Relaxed structures: ZrRhAl2

One point defect at a time was put into ZrRhAl2: Al vacancy; Zr interstitial. The perfect cell has 32 atoms. Its lattice was held, and the atoms relaxed.

A neutral Al vacancy in ZrRhAl2 (P4/mmm), 32-atom cell, relaxed in r2SCAN:
{"group": "I4mm", "cell": {"a": 8.524, "c": 14.159}, "sites": [["Al", "2a", 0, 0, 0.1441], ["Al", "2a", 0, 0, 0.3525], ["Al", "2a", 0, 0, 0.6521], ["Al", "4b", 0, 0.5, 0.1494], ["Al", "4b", 0, 0.5, 0.3517], ["Al", "8c", 0.2488, 0.2488, 0.8508], ["Al", "8c", 0.2494, 0.2494, 0.6474], ["Rh", "8d", 0, 0.2481, 0.2498], ["Rh", "8d", 0, 0.2517, 0.7507], ["Zr", "8d", 0, 0.2505, 0.5], ["Zr", "8d", 0, 0.2518, 0.0001]]}

A neutral Al vacancy in ZrRhAl2 (P4/mmm), 32-atom cell, relaxed in PBEsol:
{"group": "I4mm", "cell": {"a": 8.484, "c": 14.08}, "sites": [["Al", "2a", 0, 0, 0.1437], ["Al", "2a", 0, 0, 0.3534], ["Al", "2a", 0, 0, 0.6513], ["Al", "4b", 0, 0.5, 0.1485], ["Al", "4b", 0, 0.5, 0.3526], ["Al", "8c", 0.2483, 0.2483, 0.8518], ["Al", "8c", 0.2496, 0.2496, 0.6466], ["Rh", "8d", 0, 0.2483, 0.2501], ["Rh", "8d", 0, 0.2513, 0.7506], ["Zr", "8d", 0, 0.2506, 0.5], ["Zr", "8d", 0, 0.251, 0.9999]]}

A neutral Zr interstitial in ZrRhAl2 (P4/mmm), 32-atom cell, relaxed in r2SCAN:
{"group": "I4mm", "cell": {"a": 8.524, "c": 14.159}, "sites": [["Al", "8d", 0, 0.2462, 0.1531], ["Al", "8d", 0, 0.269, 0.8727], ["Al", "8d", 0, 0.2705, 0.3547], ["Al", "8d", 0, 0.2756, 0.6549], ["Rh", "2a", 0, 0, 0.2525], ["Rh", "2a", 0, 0, 0.6056], ["Rh", "4b", 0, 0.5, 0.2568], ["Rh", "8c", 0.2472, 0.2472, 0.7631], ["Zr", "2a", 0, 0, 0.0097], ["Zr", "2a", 0, 0, 0.4459], ["Zr", "2a", 0, 0, 0.7725], ["Zr", "4b", 0, 0.5, 0.0109], ["Zr", "8c", 0.2397, 0.2397, 0.5095]]}

A neutral Zr interstitial in ZrRhAl2 (P4/mmm), 32-atom cell, relaxed in PBEsol:
{"group": "I4mm", "cell": {"a": 8.484, "c": 14.08}, "sites": [["Al", "8d", 0, 0.2461, 0.1522], ["Al", "8d", 0, 0.2677, 0.8736], ["Al", "8d", 0, 0.2708, 0.3555], ["Al", "8d", 0, 0.275, 0.6547], ["Rh", "2a", 0, 0, 0.2523], ["Rh", "2a", 0, 0, 0.6047], ["Rh", "4b", 0, 0.5, 0.2568], ["Rh", "8c", 0.2476, 0.2476, 0.763], ["Zr", "2a", 0, 0, 0.0094], ["Zr", "2a", 0, 0, 0.4446], ["Zr", "2a", 0, 0, 0.7725], ["Zr", "4b", 0, 0.5, 0.0111], ["Zr", "8c", 0.239, 0.239, 0.5095]]}
